Relaxed structures: SnGe2SiO8

In SnGe2SiO8, every Sn atom was replaced by Zr or Hf. Each began in the structure of SnGe2SiO8, and the atoms and the lattice relaxed within its symmetry.

ZrGe2SiO8 (Pmmm), unstable to distortion according to a learned potential, relaxed in PBE (VASP):
{"group": "Pmmm", "cell": {"a": 2.945, "b": 6.394, "c": 6.531}, "sites": [["Ge", "1a", 0, 0, 0], ["Ge", "1f", 0.5, 0.5, 0], ["O", "2m", 0, 0.3075, 0], ["O", "2n", 0, 0.2221, 0.5], ["O", "2s", 0.5, 0, 0.1827], ["O", "2t", 0.5, 0.5, 0.3166], ["Si", "1g", 0, 0.5, 0.5], ["Zr", "1d", 0.5, 0, 0.5]]}
